Relaxed structures from a DFT study of interstitial Pt in GaN (P63mc)

They can include metastable forms and reference structures, such as a clean host or a free molecule. Learned potentials proposed many of the starting structures, and made any amorphous part.

A periodic cell (Ga70N70Pt), relaxed in r2SCAN:
141
Lattice="9.5516 5.5146 -5.1844 3.1839 11.0292 5.1844 11.1435 -2.7573 5.1844" pbc="T T T"
N 7.975 4.587 -3.242
N 9.537 7.416 -3.163
N 11.143 4.617 -2.732
Ga 6.377 3.683 -2.594
Ga 7.981 6.425 -2.591
Ga 9.533 3.663 -2.525
Ga 11.143 6.579 -2.347
N 9.526 3.644 -0.565
N 6.373 3.671 -0.635
N 12.772 3.651 -0.553
N 15.922 3.678 -0.629
N 7.98 6.405 -0.639
N 14.326 6.426 -0.608
N 9.548 9.182 -0.625
N 12.742 9.203 -0.599
N 11.101 11.888 -0.641
N 11.146 6.49 -0.455
Ga 6.383 7.317 -0.054
Ga 6.37 1.833 0.012
Ga 9.549 1.82 0.038
Ga 12.742 1.819 0.037
Ga 3.22 1.907 0.029
Ga 4.804 4.616 0.013
Ga 7.957 4.576 0.033
Ga 11.144 4.583 -0.007
Ga 14.34 4.591 0.039
Ga 17.516 4.588 0.006
Ga 15.917 7.34 0.02
Ga 7.99 10.145 -0.039
Ga 11.13 10.083 0.026
Ga 14.339 10.105 0.018
Ga 12.684 12.771 0.008
Ga 9.514 7.37 0.062
Ga 12.772 7.377 0.07
Pt 1.603 -0.016 0.652
N 15.924 1.834 1.948
N 6.386 7.271 1.881
N 8.033 10.152 1.901
N 12.729 12.87 1.949
N 4.759 -0.917 1.96
N 6.364 1.83 1.967
N 9.551 1.82 1.983
N 12.734 1.815 1.984
N 3.202 1.907 2.035
N 1.587 4.594 1.962
N 4.797 4.601 1.966
N 7.962 4.571 1.979
N 11.139 4.588 1.961
N 14.332 4.597 1.989
N 17.524 4.595 1.964
N 9.528 7.364 2.002
N 12.752 7.361 2.012
N 15.92 7.351 1.978
N 19.084 7.378 1.975
N 11.151 10.112 1.972
N 14.339 10.121 1.97
N 17.498 10.115 1.97
N 9.56 12.874 1.954
N 15.914 12.882 1.953
Ga 6.557 9.09 2.394
Ga 4.764 0.923 2.617
Ga 7.955 0.917 2.614
Ga 11.138 0.908 2.628
Ga 14.338 0.918 2.617
Ga 3.197 3.726 2.63
Ga 6.37 3.662 2.612
Ga 9.56 3.661 2.605
Ga 12.725 3.666 2.587
Ga 15.93 3.666 2.577
Ga 4.782 6.426 2.579
Ga 7.966 6.393 2.619
Ga 11.136 6.426 2.585
Ga 14.338 6.431 2.623
Ga 17.512 6.434 2.605
Ga 20.679 6.474 2.614
Ga 9.574 9.2 2.632
Ga 12.742 9.209 2.602
Ga 15.919 9.187 2.613
Ga 19.101 9.215 2.585
Ga 7.962 11.971 2.596
Ga 11.141 11.952 2.609
Ga 14.326 11.967 2.599
Ga 17.5 11.956 2.597
Ga 15.939 14.699 2.671
Ga 4.779 9.531 4.212
N 12.742 -1.39 4.333
N 2.982 8.957 4.319
N 6.577 8.961 4.326
N 9.557 -1.838 4.542
N 12.719 3.673 4.534
N 15.936 3.676 4.516
N 4.776 6.424 4.539
N 11.126 6.434 4.534
N 12.721 9.209 4.54
N 19.112 9.212 4.526
N 7.959 11.955 4.547
N 14.33 11.956 4.546
N 17.512 11.952 4.541
N 20.703 11.961 4.548
N 7.954 0.915 4.567
N 11.106 0.979 4.573
N 14.368 0.99 4.564
N 6.366 3.659 4.565
N 9.55 3.678 4.558
N 7.986 6.371 4.562
N 14.328 6.431 4.589
N 17.52 6.436 4.578
N 9.539 9.204 4.574
N 15.918 9.174 4.578
N 11.144 11.945 4.558
Ga 14.326 4.55 5.126
Ga 12.699 7.373 5.131
Ga 11.111 -0.859 5.206
Ga 12.734 1.839 5.19
Ga 9.532 1.859 5.204
Ga 7.965 4.563 5.203
Ga 11.141 4.601 5.179
Ga 6.409 7.265 5.201
Ga 15.923 7.34 5.206
Ga 9.542 7.357 5.187
Ga 7.897 10.114 5.188
Ga 11.128 10.117 5.204
Ga 14.31 10.121 5.166
Ga 17.526 10.122 5.162
Ga 20.699 10.123 5.184
Ga 19.108 12.866 5.185
Ga 22.347 12.862 5.171
N 14.317 4.509 7.062
N 11.145 4.61 7.133
N 9.53 7.361 7.14
N 12.66 7.386 7.073
N 14.295 10.12 7.095
N 17.544 10.126 7.091
N 11.133 10.114 7.154
N 15.921 7.296 7.275
Ga 14.141 6.33 7.57
Ga 15.921 9.264 7.691
Ga 12.715 3.656 7.777
Ga 11.109 6.444 7.785
Ga 9.538 9.2 7.782
Ga 12.731 9.203 7.776

A periodic cell (Ga70N70Pt, charge +1, atomic moments summing to 0.8 μB), relaxed in r2SCAN:
141
Lattice="9.5516 5.5146 -5.1844 3.1839 11.0292 5.1844 11.1435 -2.7573 5.1844" pbc="T T T"
N 11.183 4.449 -3.268
N 7.852 4.491 -3.254
Pt 9.752 5.983 -3.346
Ga 6.282 3.601 -2.577
Ga 9.504 3.558 -2.536
Ga 7.615 6.346 -2.446
Ga 11.708 6.39 -2.296
N 1.611 0.939 -0.702
N 6.355 3.663 -0.632
N 9.548 3.667 -0.617
N 12.744 3.673 -0.638
N 15.915 3.672 -0.641
N 7.913 6.422 -0.573
N 14.357 6.434 -0.63
N 9.552 9.182 -0.646
N 12.747 9.193 -0.626
N 11.139 11.938 -0.641
N 11.246 6.429 -0.482
Ga 3.192 1.833 -0.018
Ga 6.376 1.825 -0.001
Ga 9.547 1.817 -0.003
Ga 12.749 1.832 -0.012
Ga 4.771 4.595 0.013
Ga 7.946 4.566 0.03
Ga 11.151 4.552 0.045
Ga 14.333 4.594 0.007
Ga 17.513 4.59 -0.012
Ga 9.556 7.342 -0.027
Ga 6.326 7.373 0.043
Ga 15.95 7.359 0.011
Ga 7.953 10.111 -0.005
Ga 11.145 10.103 0.003
Ga 14.339 10.122 0.008
Ga 12.729 12.864 -0.008
Ga 12.828 7.397 0.108
N 20.236 5.006 1.652
N 9.557 1.849 1.932
N 3.381 1.888 1.94
N 6.447 1.853 1.948
N 12.753 1.852 1.929
N 17.398 4.614 1.945
N 9.553 7.343 1.927
N 7.957 10.096 1.941
N 11.137 10.087 1.949
N 17.488 10.138 1.945
N 9.529 12.824 1.945
N 12.718 12.815 1.945
N 15.925 12.858 1.945
N 4.797 -0.919 1.954
N 15.893 1.834 1.953
N 1.595 4.59 1.952
N 4.791 4.613 1.962
N 7.959 4.598 1.964
N 11.133 4.584 1.975
N 14.29 4.605 1.953
N 6.361 7.357 1.974
N 12.755 7.363 2.018
N 15.911 7.362 1.956
N 19.046 7.453 1.95
N 14.324 10.109 1.955
Ga 11.155 0.954 2.526
Ga 4.927 0.912 2.602
Ga 8.006 0.911 2.597
Ga 14.311 0.909 2.593
Ga 3.209 3.713 2.61
Ga 6.376 3.684 2.603
Ga 9.541 3.674 2.604
Ga 12.721 3.675 2.605
Ga 15.836 3.666 2.602
Ga 4.775 6.443 2.607
Ga 7.962 6.437 2.586
Ga 11.14 6.431 2.588
Ga 14.342 6.431 2.615
Ga 17.505 6.461 2.59
Ga 20.637 6.577 2.613
Ga 6.369 9.193 2.583
Ga 9.545 9.175 2.58
Ga 12.736 9.205 2.612
Ga 15.917 9.198 2.591
Ga 19.078 9.252 2.59
Ga 7.944 11.922 2.588
Ga 11.12 11.914 2.584
Ga 14.334 11.938 2.587
Ga 17.517 11.954 2.584
Ga 15.98 14.656 2.607
N 9.51 -1.86 4.466
N 7.98 0.915 4.55
N 14.329 0.917 4.55
N 11.153 1.008 4.453
N 9.544 3.69 4.545
N 7.96 6.441 4.536
N 11.141 6.433 4.536
N 17.511 6.43 4.54
N 3.176 9.181 4.528
N 6.385 9.19 4.529
N 9.551 9.185 4.531
N 15.922 9.192 4.542
N 19.1 9.189 4.539
N 7.967 11.941 4.542
N 11.144 11.942 4.53
N 17.516 11.947 4.532
N 20.675 11.932 4.526
N 14.333 11.952 4.538
N 6.37 3.677 4.551
N 12.738 3.683 4.552
N 15.908 3.671 4.551
N 4.776 6.439 4.554
N 14.336 6.427 4.555
N 12.734 9.194 4.554
Ga 11.095 -0.84 4.934
Ga 4.786 10.102 5.111
Ga 22.262 12.851 5.138
Ga 12.74 1.846 5.177
Ga 9.559 1.857 5.188
Ga 7.958 4.609 5.181
Ga 11.139 4.599 5.18
Ga 14.32 4.596 5.197
Ga 12.734 7.346 5.163
Ga 6.373 7.357 5.176
Ga 9.553 7.352 5.175
Ga 15.92 7.355 5.176
Ga 7.969 10.106 5.179
Ga 11.134 10.107 5.17
Ga 14.328 10.11 5.172
Ga 17.516 10.113 5.172
Ga 20.688 10.101 5.178
Ga 19.099 12.863 5.181
N 11.144 4.6 7.131
N 14.326 4.59 7.143
N 12.734 7.339 7.111
N 15.918 7.347 7.125
N 9.554 7.354 7.125
N 11.136 10.116 7.116
N 14.326 10.119 7.125
N 17.519 10.112 7.119
Ga 12.719 9.177 7.713
Ga 15.93 9.191 7.724
Ga 12.732 3.685 7.777
Ga 11.142 6.433 7.76
Ga 14.323 6.432 7.757
Ga 9.57 9.179 7.776

A periodic cell (Ga70N70Pt, charge +3, atomic moments summing to 0.9 μB), relaxed in r2SCAN:
141
Lattice="9.5516 5.5146 -5.1844 3.1839 11.0292 5.1844 11.1435 -2.7573 5.1844" pbc="T T T"
Pt 9.552 5.79 -4.431
N 8.025 4.668 -3.282
N 11.195 4.563 -3.205
N 9.571 7.251 -2.977
Ga 6.342 3.676 -2.597
Ga 9.579 3.621 -2.537
Ga 11.266 6.43 -2.428
Ga 7.854 6.491 -2.43
N 6.377 3.683 -0.661
N 9.562 9.168 -0.662
N 1.595 0.892 -0.611
N 9.552 3.686 -0.624
N 12.74 3.673 -0.636
N 15.898 3.667 -0.641
N 14.336 6.435 -0.626
N 12.741 9.188 -0.623
N 11.145 11.95 -0.637
N 7.934 6.425 -0.541
N 11.183 6.415 -0.532
Ga 6.361 1.846 -0.003
Ga 9.523 1.84 -0.02
Ga 12.747 1.841 -0.022
Ga 3.199 1.857 0.045
Ga 4.78 4.596 0.009
Ga 7.955 4.582 0.037
Ga 11.156 4.571 0.044
Ga 14.319 4.605 0.011
Ga 17.449 4.621 0.015
Ga 6.335 7.348 0.044
Ga 9.561 7.344 0.024
Ga 15.917 7.364 0.013
Ga 7.965 10.08 -0.014
Ga 11.147 10.096 0.002
Ga 14.326 10.111 0.018
Ga 12.729 12.846 0.029
Ga 12.77 7.365 0.057
N 6.364 1.849 1.945
N 15.926 1.843 1.941
N 9.508 1.869 1.918
N 12.789 1.873 1.92
N 1.599 4.576 1.946
N 19.103 7.317 1.94
N 7.982 10.118 1.938
N 9.563 12.886 1.936
N 4.785 -0.915 1.952
N 3.202 1.835 1.98
N 4.775 4.594 1.958
N 7.949 4.59 1.969
N 11.145 4.58 1.98
N 14.332 4.609 1.956
N 17.492 4.596 1.958
N 6.362 7.337 1.976
N 9.553 7.349 1.967
N 12.746 7.36 1.997
N 15.922 7.357 1.966
N 11.15 10.107 1.955
N 14.329 10.108 1.973
N 17.509 10.086 1.965
N 15.921 12.849 1.961
N 12.738 12.859 1.969
Ga 11.149 1.103 2.461
Ga 4.802 0.919 2.612
Ga 7.944 0.93 2.586
Ga 14.336 0.918 2.599
Ga 3.195 3.679 2.614
Ga 6.361 3.678 2.61
Ga 9.534 3.696 2.606
Ga 12.756 3.702 2.607
Ga 15.896 3.679 2.606
Ga 4.774 6.425 2.611
Ga 7.963 6.423 2.595
Ga 11.145 6.429 2.595
Ga 14.339 6.436 2.608
Ga 17.5 6.437 2.602
Ga 20.705 6.426 2.558
Ga 6.42 9.164 2.554
Ga 9.562 9.184 2.586
Ga 12.741 9.197 2.615
Ga 15.913 9.187 2.612
Ga 19.098 9.158 2.582
Ga 7.977 11.945 2.595
Ga 11.136 11.939 2.586
Ga 14.333 11.932 2.611
Ga 17.516 11.919 2.585
Ga 15.992 14.664 2.619
Ga 11.049 -0.753 4.301
N 9.403 -1.865 4.412
N 11.14 1.07 4.446
N 7.953 0.918 4.537
N 14.33 0.907 4.547
N 9.542 3.675 4.547
N 7.977 6.402 4.544
N 11.141 6.417 4.545
N 6.5 9.111 4.505
N 9.572 9.18 4.532
N 19.083 9.151 4.533
N 7.944 11.947 4.546
N 17.492 11.925 4.535
N 20.565 11.86 4.479
N 11.127 11.954 4.528
N 6.361 3.68 4.558
N 12.751 3.678 4.551
N 15.911 3.668 4.553
N 4.771 6.446 4.564
N 14.336 6.422 4.559
N 17.51 6.413 4.552
N 3.186 9.249 4.575
N 12.746 9.192 4.589
N 15.909 9.186 4.587
N 14.32 11.947 4.578
Ga 22.076 12.746 5.026
Ga 12.733 7.324 5.15
Ga 4.991 9.929 5.148
Ga 9.519 1.859 5.184
Ga 12.764 1.854 5.189
Ga 7.959 4.58 5.197
Ga 11.143 4.575 5.17
Ga 14.329 4.592 5.203
Ga 6.404 7.285 5.196
Ga 9.553 7.343 5.166
Ga 15.923 7.333 5.173
Ga 20.662 10.044 5.173
Ga 8.023 10.116 5.191
Ga 11.133 10.121 5.151
Ga 14.329 10.116 5.199
Ga 17.518 10.097 5.173
Ga 19.042 12.867 5.176
N 11.136 4.55 7.12
N 12.718 7.298 7.118
N 15.936 7.319 7.145
N 9.535 7.35 7.12
N 11.098 10.13 7.102
N 17.524 10.109 7.144
N 14.326 4.591 7.165
N 14.318 10.13 7.281
Ga 12.624 9.131 7.607
Ga 11.091 6.379 7.703
Ga 15.98 9.136 7.692
Ga 12.731 3.66 7.777
Ga 14.329 6.427 7.752
Ga 9.541 9.178 7.776

A periodic cell (Ga36N36Pt, charge +4), relaxed in r2SCAN:
73
Lattice="9.5516 0 0 4.7758 8.2719 0 0 0 10.3689" pbc="T T T"
Ga 7.946 4.585 0.009
Ga 11.165 4.589 0.006
Ga 9.558 7.37 0.005
Ga 3.227 1.861 0.051
Ga 6.338 1.859 0.051
Ga 4.782 4.556 0.051
Pt 0.004 0 0.741
N 9.561 1.766 1.927
N 7.953 4.589 1.945
N 11.158 4.586 1.943
N 6.313 7.393 1.927
N 9.554 7.365 1.942
N 12.797 7.386 1.922
N 3.205 1.847 1.977
N 6.356 1.847 1.977
N 4.78 4.576 1.977
Ga 4.779 0.932 2.638
Ga 3.2 3.668 2.639
Ga 6.359 3.669 2.638
Ga 9.554 3.727 2.606
Ga 8.007 6.406 2.606
Ga 11.098 6.405 2.608
Ga 1.695 0.976 2.724
Ga 7.866 0.974 2.723
Ga 4.779 6.321 2.723
N 9.558 3.662 4.521
N 7.952 6.444 4.521
N 11.162 6.443 4.522
N 1.605 0.925 4.614
N 4.783 0.936 4.567
N 7.961 0.925 4.614
N 3.203 3.671 4.568
N 6.361 3.671 4.569
N 4.782 6.429 4.614
Ga 3.206 1.85 5.238
Ga 6.359 1.849 5.238
Ga 9.558 1.845 5.212
Ga 4.782 4.58 5.238
Ga 7.949 4.588 5.15
Ga 11.167 4.588 5.152
Ga 6.378 7.354 5.212
Ga 9.557 7.375 5.152
Ga 12.738 7.353 5.212
N 7.948 4.584 7.088
N 11.157 4.582 7.089
N 9.552 7.364 7.089
N 3.185 1.834 7.194
N 6.371 1.834 7.195
N 9.553 1.846 7.174
N 4.777 4.595 7.195
N 6.378 7.345 7.173
N 12.727 7.344 7.175
Ga 1.59 0.915 7.734
Ga 7.966 0.914 7.734
Ga 9.552 3.721 7.676
Ga 4.778 6.436 7.732
Ga 8.001 6.405 7.676
Ga 11.103 6.405 7.675
Ga 4.778 0.907 7.785
Ga 3.179 3.677 7.785
Ga 6.376 3.677 7.786
N 9.554 3.84 9.635
N 8.102 6.349 9.634
N 11.013 6.354 9.633
N 4.782 0.911 9.745
N 3.183 3.681 9.745
N 6.378 3.679 9.746
N 1.567 0.901 9.793
N 7.998 0.897 9.792
N 4.778 6.476 9.792
Ga 9.561 2.143 10.187
Ga 6.638 7.207 10.186
Ga 12.482 7.203 10.179

A periodic cell (Ga36N36Pt, charge +2), relaxed in r2SCAN:
73
Lattice="9.5516 0 0 4.7758 8.2719 0 0 0 10.3689" pbc="T T T"
Ga 3.204 1.861 0.012
Ga 9.55 1.858 0.027
Ga 4.816 4.599 0.014
Ga 11.164 4.594 0.013
N 6.206 7.634 1.676
Ga 7.898 6.685 1.788
N 6.358 1.698 1.904
N 9.599 7.377 1.865
N 12.645 7.367 1.908
N 3.217 1.879 1.967
N 9.51 1.901 1.975
N 4.887 4.636 2.023
N 7.944 4.583 2.001
N 11.168 4.594 1.963
Ga 4.698 6.612 2.421
Ga 4.752 0.881 2.607
Ga 7.972 0.901 2.594
Ga 1.581 1.031 2.592
Ga 6.368 3.381 2.632
Ga 3.213 3.709 2.629
Ga 9.569 3.713 2.644
Ga 11.108 6.41 2.597
Pt 6.626 5.606 3.395
N 4.763 0.815 4.543
N 7.994 0.835 4.534
N 1.607 0.91 4.546
N 4.912 6.367 4.546
N 11.166 6.377 4.538
N 6.373 3.435 4.646
N 3.199 3.647 4.557
N 9.564 3.643 4.578
N 7.9 6.311 4.833
Ga 3.211 1.81 5.181
Ga 9.554 1.805 5.186
Ga 4.789 4.467 5.246
Ga 11.158 4.543 5.212
Ga 9.548 7.262 5.171
Ga 12.762 7.292 5.161
Ga 6.371 1.64 5.256
Ga 7.982 4.417 5.348
Ga 6.396 7.44 5.355
N 3.204 1.829 7.12
N 9.54 1.823 7.125
N 9.538 7.291 7.142
N 12.751 7.299 7.096
N 6.374 1.746 7.183
N 4.799 4.544 7.165
N 11.156 4.541 7.154
N 7.954 4.525 7.266
N 6.358 7.364 7.276
Ga 11.156 6.383 7.738
Ga 4.755 0.871 7.761
Ga 7.988 0.864 7.773
Ga 1.598 0.983 7.763
Ga 3.201 3.649 7.812
Ga 6.358 3.587 7.814
Ga 9.574 3.634 7.824
Ga 4.755 6.375 7.768
Ga 7.957 6.385 7.803
N 4.769 0.932 9.7
N 7.991 0.905 9.72
N 1.599 1.049 9.676
N 4.748 6.41 9.707
N 11.167 6.409 9.682
N 6.367 3.639 9.761
N 3.218 3.696 9.771
N 9.561 3.692 9.774
N 7.948 6.456 9.848
Ga 6.266 7.483 10.131
Ga 6.379 1.791 10.328
Ga 7.946 4.546 10.331
Ga 12.72 7.348 10.322
Ga 9.649 7.391 10.261

A periodic cell (Ga36N36Pt, charge +1, atomic moments summing to 0.9 μB), relaxed in r2SCAN:
73
Lattice="9.5516 0 0 4.7758 8.2719 0 0 0 10.3689" pbc="T T T"
Ga 3.181 1.835 0.019
Ga 6.386 1.812 0.033
Ga 9.527 1.84 0.027
Ga 4.797 4.583 0.022
Ga 11.139 4.586 0.014
Ga 12.741 7.327 0.022
Ga 6.369 7.364 0.004
Ga 9.557 7.375 -0.001
Pt 7.836 3.974 0.941
N 3.171 1.803 1.963
N 6.326 1.756 2.007
N 9.562 1.771 1.997
N 4.744 4.553 1.976
N 11.13 4.551 1.964
N 6.373 7.306 1.958
N 9.529 7.304 1.95
N 12.727 7.31 1.962
Ga 1.601 0.868 2.593
Ga 4.738 0.862 2.603
Ga 7.948 0.867 2.615
Ga 3.164 3.636 2.6
Ga 4.766 6.395 2.593
Ga 11.132 6.396 2.587
Ga 9.661 3.57 2.733
Ga 7.953 6.495 2.7
Ga 6.198 3.56 2.771
N 7.958 4.6 2.765
N 1.594 0.912 4.534
N 4.766 0.914 4.545
N 4.764 6.409 4.541
N 11.151 6.413 4.534
N 7.956 0.889 4.562
N 3.186 3.651 4.551
N 6.304 3.627 4.704
N 9.613 3.624 4.689
N 7.957 6.502 4.687
Ga 7.961 4.591 5.036
Ga 3.179 1.819 5.2
Ga 6.361 1.772 5.215
Ga 9.554 1.769 5.202
Ga 4.729 4.597 5.226
Ga 11.19 4.598 5.203
Ga 12.733 7.328 5.199
Ga 6.311 7.374 5.171
Ga 9.604 7.373 5.174
N 9.537 1.776 7.136
N 11.186 4.604 7.142
N 6.278 7.401 7.101
N 9.632 7.399 7.103
N 3.18 1.824 7.16
N 6.379 1.791 7.151
N 4.749 4.599 7.167
N 7.968 4.638 7.223
N 12.734 7.328 7.154
Ga 7.952 6.655 7.51
Ga 9.64 3.601 7.605
Ga 6.311 3.618 7.652
Ga 1.581 0.924 7.821
Ga 4.781 0.927 7.817
Ga 7.956 0.88 7.81
Ga 3.186 3.659 7.82
Ga 4.764 6.428 7.812
Ga 11.152 6.427 7.805
Ga 8.053 4.872 9.258
N 7.966 6.709 9.5
N 9.599 3.659 9.603
N 6.373 3.66 9.655
N 1.572 0.943 9.759
N 4.79 0.946 9.757
N 7.963 0.887 9.752
N 3.192 3.674 9.761
N 4.791 6.418 9.757
N 11.135 6.423 9.753

A periodic cell (Ga36N36Pt, charge +1, atomic moments summing to 0.9 μB), relaxed in r2SCAN:
73
Lattice="9.5516 0 0 4.7758 8.2719 0 0 0 10.3689" pbc="T T T"
Ga 3.176 1.857 0.027
Ga 4.796 4.601 0.017
Ga 7.972 4.58 0.02
Ga 11.16 4.574 0.03
Ga 9.549 7.348 0.017
Ga 6.363 7.364 0.019
Pt 10.079 2.147 0.948
N 6.404 1.839 1.946
N 12.758 7.377 1.948
N 3.246 1.839 1.995
N 4.798 4.604 1.958
N 7.979 4.616 1.974
N 11.18 4.646 1.999
N 6.395 7.356 1.973
N 9.569 7.359 1.962
Ga 4.819 0.916 2.594
Ga 3.214 3.689 2.61
Ga 6.388 3.684 2.585
Ga 4.795 6.441 2.587
Ga 7.981 6.444 2.601
Ga 11.165 6.47 2.596
Ga 7.898 0.88 2.692
Ga 1.74 0.845 2.75
N 9.538 1.829 2.777
Ga 9.565 3.841 2.756
N 4.781 0.911 4.537
N 6.377 3.691 4.534
N 4.796 6.429 4.535
N 11.14 6.438 4.538
N 3.203 3.684 4.557
N 7.976 6.439 4.551
N 1.664 0.883 4.697
N 7.899 0.88 4.677
N 9.56 3.752 4.702
Ga 9.553 1.835 5.034
Ga 3.24 1.861 5.206
Ga 6.32 1.87 5.167
Ga 4.791 4.601 5.195
Ga 7.93 4.628 5.213
Ga 11.195 4.628 5.207
Ga 6.384 7.306 5.212
Ga 12.742 7.289 5.167
Ga 9.563 7.357 5.199
N 3.209 1.863 7.142
N 6.268 1.879 7.094
N 11.183 4.596 7.143
N 12.725 7.237 7.096
N 9.502 1.802 7.219
N 4.784 4.593 7.15
N 7.928 4.611 7.155
N 6.369 7.305 7.154
N 9.553 7.348 7.16
Ga 7.746 0.79 7.502
Ga 1.676 0.873 7.627
Ga 9.56 3.759 7.632
Ga 4.752 0.913 7.818
Ga 3.204 3.682 7.809
Ga 6.358 3.677 7.804
Ga 4.775 6.415 7.805
Ga 7.964 6.43 7.82
Ga 11.13 6.408 7.819
Ga 9.31 1.688 9.239
N 7.721 0.774 9.489
N 1.601 0.911 9.635
N 9.553 3.678 9.64
N 6.381 3.665 9.749
N 4.776 6.444 9.75
N 4.739 0.915 9.758
N 3.207 3.685 9.751
N 7.956 6.427 9.759
N 11.124 6.395 9.759
Ga 6.351 1.824 10.363
Ga 12.717 7.337 10.365

A periodic cell (Ga36N36Pt, charge +1, atomic moments summing to 0.9 μB), relaxed in r2SCAN:
73
Lattice="9.5516 0 0 4.7758 8.2719 0 0 0 10.3689" pbc="T T T"
Ga 3.191 1.849 0.024
Ga 6.348 1.787 0.017
Ga 9.564 1.798 0.027
Ga 4.824 4.582 0.006
Ga 11.122 4.576 0.015
Ga 12.712 7.325 0.024
Ga 6.284 7.415 0.056
Ga 9.556 7.371 0.061
Pt 7.643 5.427 0.808
N 3.183 1.864 1.97
N 6.377 1.87 1.964
N 9.543 1.868 1.974
N 4.785 4.603 1.974
N 11.111 4.603 1.97
N 9.57 7.419 2.032
N 12.732 7.353 1.965
N 6.35 7.428 2.063
Ga 7.958 0.919 2.592
Ga 1.593 0.985 2.639
Ga 4.78 0.977 2.62
Ga 3.176 3.696 2.584
N 7.976 4.626 2.551
Ga 4.769 6.449 2.623
Ga 11.143 6.447 2.614
Ga 6.325 3.652 2.693
Ga 9.595 3.655 2.71
Ga 8.003 6.637 2.883
N 7.966 0.905 4.534
N 3.189 3.677 4.532
N 1.611 0.933 4.576
N 4.768 0.931 4.56
N 4.775 6.447 4.566
N 11.147 6.442 4.558
N 6.346 3.66 4.662
N 9.592 3.652 4.676
N 7.968 6.484 4.777
Ga 6.376 1.789 5.18
Ga 9.554 1.789 5.192
Ga 3.193 1.856 5.218
Ga 4.74 4.62 5.182
Ga 7.97 4.58 5.178
Ga 11.191 4.616 5.191
Ga 6.325 7.391 5.241
Ga 9.609 7.396 5.25
Ga 12.734 7.351 5.208
N 6.361 1.728 7.105
N 9.558 1.728 7.119
N 4.722 4.615 7.113
N 11.202 4.613 7.122
N 3.185 1.83 7.175
N 6.338 7.341 7.169
N 9.577 7.342 7.169
N 12.728 7.328 7.162
N 7.965 4.509 7.272
Ga 6.209 3.556 7.584
Ga 9.721 3.554 7.59
Ga 7.959 6.455 7.664
Ga 1.606 0.887 7.821
Ga 4.764 0.887 7.827
Ga 7.956 0.879 7.803
Ga 3.189 3.669 7.828
Ga 4.762 6.424 7.811
Ga 11.144 6.422 7.819
Ga 7.987 4.136 9.376
N 6.208 3.49 9.522
N 9.732 3.507 9.548
N 7.958 6.598 9.586
N 1.604 0.916 9.762
N 4.763 0.9 9.769
N 7.96 0.898 9.756
N 3.192 3.689 9.77
N 4.755 6.43 9.756
N 11.112 6.416 9.769

A periodic cell (Ga36N36Pt, charge +3, atomic moments summing to 0.9 μB), relaxed in r2SCAN:
73
Lattice="9.5516 0 0 4.7758 8.2719 0 0 0 10.3689" pbc="T T T"
Ga 3.201 1.821 0.046
Ga 6.356 1.821 0.043
Ga 4.781 4.493 0.022
Ga 7.946 4.592 0.011
Ga 11.169 4.595 0.01
Ga 9.561 7.367 0.008
Pt 9.554 0.017 0.784
N 7.946 4.629 1.949
N 11.165 4.63 1.948
N 9.557 7.38 1.945
N 3.197 1.85 1.976
N 6.358 1.851 1.973
N 9.552 1.943 2.003
N 4.779 4.572 1.96
N 6.316 7.39 1.963
N 12.806 7.394 1.96
Ga 4.778 0.943 2.634
Ga 3.188 3.678 2.621
Ga 6.369 3.679 2.621
Ga 9.554 3.793 2.644
Ga 7.987 6.447 2.599
Ga 11.128 6.45 2.596
Ga 1.655 1.012 2.714
Ga 7.899 1.013 2.714
Ga 4.782 6.324 2.717
N 7.954 6.457 4.525
N 11.165 6.458 4.524
N 1.594 0.935 4.611
N 4.781 0.942 4.568
N 7.969 0.937 4.612
N 3.192 3.669 4.555
N 6.375 3.67 4.554
N 9.558 3.705 4.562
N 4.784 6.419 4.619
Ga 3.196 1.848 5.234
Ga 6.364 1.849 5.232
Ga 9.558 1.871 5.213
Ga 4.783 4.558 5.208
Ga 7.945 4.609 5.164
Ga 11.172 4.609 5.163
Ga 6.377 7.364 5.204
Ga 9.559 7.377 5.155
Ga 12.742 7.364 5.203
N 4.777 4.538 7.148
N 7.944 4.585 7.103
N 11.162 4.583 7.102
N 9.553 7.356 7.095
N 3.173 1.814 7.19
N 6.377 1.816 7.187
N 9.553 1.849 7.172
N 6.374 7.337 7.163
N 12.735 7.336 7.165
Ga 9.552 3.717 7.692
Ga 4.781 6.377 7.682
Ga 7.997 6.408 7.692
Ga 11.109 6.407 7.69
Ga 1.573 0.903 7.761
Ga 4.776 0.902 7.784
Ga 7.977 0.906 7.753
Ga 3.175 3.657 7.784
Ga 6.379 3.658 7.784
N 9.556 3.84 9.645
N 4.778 0.906 9.741
N 3.165 3.639 9.742
N 6.396 3.64 9.742
N 4.789 6.3 9.657
N 8.079 6.368 9.651
N 11.044 6.374 9.65
N 1.549 0.888 9.804
N 8.004 0.894 9.79
Ga 12.597 7.149 10.122
Ga 6.532 7.141 10.156
Ga 9.55 2.159 10.277
